Cubic Sr2PdWO6 from first principles

Sr2PdWO6 was built from Sr2CuWO6 (Fm-3m) by replacing Cu by Ni, then replacing Ni by Pd.

How was it computed?
We optimised the atoms and lattice with plane-wave r2SCAN in VASP, keeping the symmetry. For comparison we relaxed it with the machine-learned potential PET-OMat-S.

Computing times, on virtual CPUs of a shared Intel Xeon server
Method | k-points | One run
r2SCAN (VASP) | 7×7×7 | not given
r2SCAN (GPAW) | 7×7×7 | 4.1 min on 4 CPUs
rSCAN (VASP) | 7×7×7 | not given
HSE06 (VASP) | 4×4×4 | not given
PET-OMat-S | n/a | under 1 s on 1 CPU
One run is the wall time to compute the 10-atom cell from scratch, at fixed geometry with those k-points, plus any analysis of its bands, orbitals and charges, which differs between methods.

A machine-learned potential finds that this structure, once disturbed, distorts and gains at least 51 meV per atom. The density of states is a broadened average over interpolated bands, and can be 20% or more from the value at the Fermi level itself.

Where are the atoms?
data_Sr2PdWO6
_symmetry_space_group_name_H-M 'Fm-3m'
_symmetry_Int_Tables_number 225
_cell_length_a 8.114
_cell_length_b 8.114
_cell_length_c 8.114
_cell_angle_alpha 90
_cell_angle_beta 90
_cell_angle_gamma 90
loop_
_atom_site_label
_atom_site_fract_x
_atom_site_fract_y
_atom_site_fract_z
O1 0 0 0.264
Pd1 0 0 0
Sr1 0.25 0.25 0.25
W1 0 0 0.5

What does the calculation predict?
Method | Formation energy (eV/atom) | Volume per atom (Å³) | Bulk modulus (GPa) | Density of states at E_F (states/eV per atom)
r2SCAN | −2.329 | 13.35 | n/a | 0.30
PET-OMat-S | n/a | 13.73 | 127 | n/a

It has no band gap in r2SCAN, and the states at the Fermi level are mainly Pd d.

What is known of its stability?
At 0 K, PET-OMat-S finds it unstable, with imaginary vibration at the zone centre (down to 183i cm⁻¹).